Relaxed structures: Nb2Cr2CN

Films of Nb2Cr2CN with (110) faces were cut to different thicknesses. Each has the bulk's composition, and bare surfaces. The in-plane lattice was held at the bulk's, and all atoms relaxed.

The (110) surface of Nb2Cr2CN (P4mm), 4.3 Å film, relaxed in r2SCAN (VASP):
12
Lattice="7.2987 0 0 0 4.3079 0 0 0 15.1474" pbc="T T F"
C 6.204 0 6.31
N 1.1 2.154 6.407
Nb 1.065 0 6.587
Nb 6.197 2.154 6.571
Cr 4.241 0 6.676
Cr 3.089 2.154 6.68
Cr 3.089 0 8.467
Cr 4.241 2.154 8.471
Nb 6.197 0 8.576
Nb 1.065 2.154 8.56
N 1.1 0 8.74
C 6.204 2.154 8.838

The (110) surface of Nb2Cr2CN (P4mm), 4.3 Å film, relaxed in PBEsol (VASP):
12
Lattice="7.2144 0 0 0 4.2948 0 0 0 15.1474" pbc="T T F"
C 6.128 0 6.321
N 1.089 2.147 6.406
Nb 1.058 0 6.591
Nb 6.132 2.147 6.575
Cr 4.196 0 6.669
Cr 3.04 2.147 6.671
Cr 3.04 0 8.476
Cr 4.196 2.147 8.479
Nb 6.132 0 8.573
Nb 1.058 2.147 8.557
N 1.089 0 8.741
C 6.128 2.147 8.827

The (110) surface of Nb2Cr2CN (P4mm), 6.4 Å film, relaxed in r2SCAN (VASP):
18
Lattice="7.2987 0 0 0 4.3079 0 0 0 17.2947" pbc="T T F"
C 6.181 0 6.296
N 1.116 2.154 6.36
Nb 1.056 0 6.601
Nb 6.262 2.154 6.578
Cr 4.235 0 6.689
Cr 3.056 2.154 6.697
N 1.035 0 8.647
Cr 3.088 0 8.647
Nb 5.997 0 8.647
Nb 1.283 2.154 8.647
Cr 4.193 2.154 8.647
C 6.278 2.154 8.647
Cr 4.235 0 10.605
Cr 3.056 2.154 10.597
Nb 1.056 0 10.693
Nb 6.262 2.154 10.716
N 1.116 2.154 10.935
C 6.181 0 10.999

The (110) surface of Nb2Cr2CN (P4mm), 6.4 Å film, relaxed in PBEsol (VASP):
18
Lattice="7.2144 0 0 0 4.2948 0 0 0 17.2947" pbc="T T F"
C 6.101 0 6.311
N 1.116 2.147 6.365
Nb 1.047 0 6.605
Nb 6.189 2.147 6.581
Cr 4.183 0 6.68
Cr 3.02 2.147 6.689
N 1.033 0 8.647
Cr 3.047 0 8.647
Nb 5.964 0 8.647
Nb 1.234 2.147 8.647
Cr 4.151 2.147 8.647
C 6.19 2.147 8.647
Cr 4.183 0 10.614
Cr 3.02 2.147 10.606
Nb 1.047 0 10.689
Nb 6.189 2.147 10.714
N 1.116 2.147 10.929
C 6.101 0 10.983

The (110) surface of Nb2Cr2CN (P4mm), 8.6 Å film, relaxed in r2SCAN (VASP):
24
Lattice="7.2987 0 0 0 4.3079 0 0 0 19.4421" pbc="T T F"
C 6.176 0 6.285
N 1.113 2.154 6.332
Nb 6.249 2.154 6.547
Nb 1.052 0 6.564
Cr 4.239 0 6.737
Cr 3.042 2.154 6.735
N 1.048 0 8.624
Nb 1.254 2.154 8.611
Cr 4.219 2.154 8.648
C 6.273 2.154 8.601
Cr 3.069 0 8.673
Nb 6.056 0 8.659
Nb 1.254 0 10.831
Cr 4.219 0 10.794
C 6.273 0 10.842
N 1.048 2.154 10.818
Cr 3.069 2.154 10.769
Nb 6.056 2.154 10.783
Cr 3.042 0 12.707
Cr 4.239 2.154 12.705
Nb 6.249 0 12.895
Nb 1.052 2.154 12.878
N 1.113 0 13.11
C 6.176 2.154 13.157

The (110) surface of Nb2Cr2CN (P4mm), 8.6 Å film, relaxed in PBEsol (VASP):
24
Lattice="7.2144 0 0 0 4.2948 0 0 0 19.4421" pbc="T T F"
C 6.094 0 6.298
N 1.112 2.147 6.332
Nb 1.042 0 6.577
Nb 6.183 2.147 6.554
Cr 4.191 0 6.736
Cr 3.003 2.147 6.731
N 1.05 0 8.638
Nb 1.203 2.147 8.606
C 6.182 2.147 8.611
Cr 3.031 0 8.684
Nb 6.023 0 8.657
Cr 4.173 2.147 8.657
Nb 1.203 0 10.836
Cr 4.173 0 10.785
C 6.182 0 10.832
N 1.05 2.147 10.804
Cr 3.031 2.147 10.758
Nb 6.023 2.147 10.785
Cr 3.003 0 12.711
Cr 4.191 2.147 12.706
Nb 6.183 0 12.888
Nb 1.042 2.147 12.865
N 1.112 0 13.11
C 6.094 2.147 13.144
